Computed properties of LiIn5Te8 (C2)

This crystal was derived from AgIn5Te8 (C2) by replacing Ag by Li.

We optimised the atoms and lattice with plane-wave PBEsol in VASP, keeping the symmetry. We then ran r2SCAN (VASP) on the result. For comparison we relaxed it with the machine-learned potential PET-OMat-S+D3(BJ).

Computing times, on virtual CPUs of a shared server
Method | k-points | One run
PBEsol (VASP) | 4×4×3 | 2.9 min on 8 CPUs
r2SCAN (VASP) | 4×4×3 | 7.5 min on 6 CPUs
PET-OMat-S+D3(BJ) | n/a | under 1 s on 1 CPU
One run is the wall time to compute the 14-atom cell from scratch, at fixed geometry with those k-points, plus any analysis of its bands, orbitals and charges, which differs between methods.

Spin-orbit coupling is left out of the properties listed below, though the crystal holds Te.

The crystal is monoclinic (C2). Its primitive cell in extended XYZ format, in Å:
14
Lattice="4.3829 -6.1881 -0.0028 4.3829 6.1881 -0.0028 -0.0424 0 8.7951" pbc="T T T"
Li 4.383 -6.121 -0.003
In 4.383 -0.151 -0.003
In 4.362 -6.049 4.395
In 4.362 -0.045 4.395
In 2.259 -3.104 6.608
In 6.465 -3.104 2.181
Te 6.636 -1.68 8.6
Te 2.117 -1.723 4.108
Te 2.087 -1.68 0.19
Te 6.607 -1.723 4.681
Te 4.066 -4.474 2.147
Te 4.13 1.694 6.608
Te 4.658 -4.474 6.643
Te 4.593 1.694 2.181

Li has 4 Te at 2.73 Å; In has 4 Te at 2.76 to 2.87 Å.

Property | PBEsol | PET-OMat-S+D3(BJ) | r2SCAN
Band gap (eV) | 0.43 | n/a | 0.86
Formation energy (eV/atom) | −0.353 | −0.365 | n/a
Volume per atom (Å³) | 34.08 | 34.11 | n/a
Bulk modulus (GPa) | n/a | 25 | n/a
Harmonic-mean electron mass (m_e) | 0.089 | n/a | 0.138
Harmonic-mean hole mass (m_e) | 0.23 | n/a | 0.29

In PBEsol the gap is direct; the valence edge is mainly Te p; the conduction edge is mainly In s and Te p.

At 0 K, PET-OMat-S+D3(BJ) finds no imaginary vibration at the zone centre.